Crystal record: Ta4ZnC2S (P-6m2)

Ta4ZnC2S was derived from V4ZnC2S (P-6m2) by replacing V by Ta.

Method
Structure relaxed by r2SCAN in a DFT program. Relaxed separately: the hybrid HSE06.

Computing times, on virtual CPUs of a shared AMD EPYC server
Method | k-points | One run
r2SCAN | 15×15×4 | 63 s on 1 CPU
r2SCAN+SOC | 15×15×4 | 2.6 min on 1 CPU
HSE06 | 12×12×3 | 46 s on 6 CPUs
One run is the wall time to compute the 8-atom cell from scratch, at fixed geometry with those k-points, plus any analysis of its bands, orbitals and charges, which differs between methods.

The formation energy's elemental references include diamond-cubic C and the S8 molecule. The resistivity is only the part that phonons cause in a perfect, ordered crystal, by the Boltzmann equation with harmonic phonons and no thermal expansion. In tests, half of 74 compounds measured 1.1 to 2 times r2SCAN's value, or 1.2 to 2.1 times PBEsol's, in part from their defects. A quarter measured more, carbides often several times as much, and a few about a third less than was computed. Spin-orbit coupling is left out, and can matter with Ta: in tests with Ta, W, Re, Ir and Pt, leaving it out put the resistivity 4 to 36% low. With a mean free path under about 3 nm a real metal's resistivity begins to saturate. That is left out, and may be why PBEsol puts titanium's and vanadium's about 25% high. Vanadium's is 60% high in r2SCAN, which makes its coupling too strong. The mean over directions is the inverse of the mean conductivity, and is near a polycrystal's value. HSE06 tends to make a metal's bands too wide and its moments too large, so a GGA is often nearer to measurement.

Structure
data_Ta4ZnC2S
_symmetry_space_group_name_H-M 'P-6m2'
_symmetry_Int_Tables_number 187
_cell_length_a 3.197
_cell_length_b 3.197
_cell_length_c 12.538
_cell_angle_alpha 90
_cell_angle_beta 90
_cell_angle_gamma 120
loop_
_atom_site_label
_atom_site_fract_x
_atom_site_fract_y
_atom_site_fract_z
C1 0.3333 0.6667 0.2616
S1 0 0 0.5
Ta1 0.6667 0.3333 0.3576
Ta2 0 0 0.172
Zn1 0.6667 0.3333 0

Stability
At 0 K, r2SCAN finds no imaginary vibration in a supercell of 400 atoms.

Properties
Property | Method and value
Formation energy (eV/atom) | r2SCAN gives −0.640, HSE06 gives −0.663
Volume per atom (Å³) | r2SCAN gives 13.88, HSE06 gives 13.86
Resistivity from phonons at 300 K (mean over directions), in μΩ cm | r2SCAN gives 49.6

It has no band gap in r2SCAN, and the states at the Fermi level are mainly Ta d. It has none in HSE06 either. PBEsol in a DFT program disagrees on the resistivity from phonons at 300 K (mean over directions), giving 36.6 μΩ cm.